Relaxed structures: Ba2RuInO6

In Ba2RuInO6, every Ru atom was replaced by Fe or Os. Each began in the structure of Ba2RuInO6, and the atoms and the lattice relaxed within its symmetry.

Ba2RuInO6 (Fm-3m), spin-polarized, not the ground state, relaxed in HSEsol:
{"group": "Fm-3m", "cell": {"a": 8.114}, "sites": [["Ba", "8c", 0.25, 0.25, 0.25], ["In", "4a", 0, 0, 0], ["O", "24e", 0, 0, 0.2621], ["Ru", "4b", 0, 0, 0.5]]}

Ba2FeInO6 (Fm-3m), spin-polarized, not the ground state, relaxed in PBEsol:
{"group": "Fm-3m", "cell": {"a": 8.021}, "sites": [["Ba", "8c", 0.25, 0.25, 0.25], ["Fe", "4b", 0, 0, 0.5], ["In", "4a", 0, 0, 0], ["O", "24e", 0, 0, 0.2672]]}

Ba2FeInO6 (Fm-3m), spin-polarized, not the ground state, relaxed in HSE06:
{"group": "Fm-3m", "cell": {"a": 8.052}, "sites": [["Ba", "8c", 0.25, 0.25, 0.25], ["Fe", "4b", 0, 0, 0.5], ["In", "4a", 0, 0, 0], ["O", "24e", 0, 0, 0.2675]]}

Ba2FeInO6 (Fm-3m), spin-polarized, not the ground state, relaxed in HSEsol:
{"group": "Fm-3m", "cell": {"a": 7.969}, "sites": [["Ba", "8c", 0.25, 0.25, 0.25], ["Fe", "4b", 0, 0, 0.5], ["In", "4a", 0, 0, 0], ["O", "24e", 0, 0, 0.2677]]}

Ba2OsInO6 (Fm-3m), spin-polarized, not the ground state, relaxed in HSEsol:
{"group": "Fm-3m", "cell": {"a": 8.143}, "sites": [["Ba", "8c", 0.25, 0.25, 0.25], ["In", "4a", 0, 0, 0], ["O", "24e", 0, 0, 0.261], ["Os", "4b", 0, 0, 0.5]]}
